Crystal record: Er6Fe16Ge7 (Fm-3m)

The starting structure is that of Mg6Ni16Ge7 (Fm-3m), with Mg replaced by Er, and Ni replaced by Fe.

Method
VASP relaxed the atoms and the lattice in PBE, with PBE PAW potentials (Fe_pv, Ge_d, Er_3), a 520 eV cutoff, Gaussian smearing of 0.1 eV and 4×4×4 k-points along the computed cell's own vectors. The spins are collinear and spin–orbit coupling is left out, so no moment has an orbital part. An atom's moment is the part within a sphere round it, so the atoms' moments needn't add up to the cell's. In a test, such moments on V to Ni lay typically 0.2 to 0.4 μB from measured ordered moments.

Computing times, on virtual CPUs of a shared server
Method | k-points | Work | Runs | Total CPU time
PBE (VASP) | 4×4×4 | 1 cell of 29 atoms, relaxed | 3 | 22 h
A total includes any relaxation, mostly from another method's geometry, and further runs for band edges, spin states, other properties or references, whose cells and meshes can differ.

The 4f electrons of Er are frozen in the core, as in Er³⁺, so no computed moment includes theirs. By Hund's rules the free ion has 9 μB, from spin and orbit together, and a crystal's field can lower that. The PBE formation energy is against the pure elements, each relaxed by the same method, and has no fitted corrections. In a test on known compounds, such values lay typically 0.05 eV per atom from measured enthalpies, and over 0.18 in one case of ten. It doesn't show whether the crystal is stable against other compounds.

Structure
The crystal is cubic, Fm-3m (No. 225), with a = 11.968 Å. These and the sites are of the conventional cell, and the computed one has 29 atoms.

Element | Site | Position | Spin moment in PBE, without the 4f electrons of Er (μB)
Fe | 32f | 0.1800, 0.1800, 0.3200 | −0.96
Fe | 32f | 0.1251, 0.1251, 0.1251 | 1.78
Ge | 4a | 0, 0, 0 | −0.05
Ge | 24d | 0, 1/4, 1/4 | 0.00
Er | 24e | 0, 0, 0.2902 | −0.09

Results
Net spin moment of the 29-atom cell, without the 4f electrons of Er: PBE gives 5.86 μB
Formation energy: PBE gives −0.285 eV/atom
Volume: PBE gives 14.78 Å³ per atom

In PBE the state given has antiparallel spins that don't cancel, and no gap or one of under 0.1 eV. Its spins started with sizes of 3 μB on Fe. The crystal was relaxed from a start with parallel spins. No other order was tried, so the true one is left open. The relaxation kept the symmetry of the atoms and their starting spins. Any distortions of under 0.02 Å were then averaged out.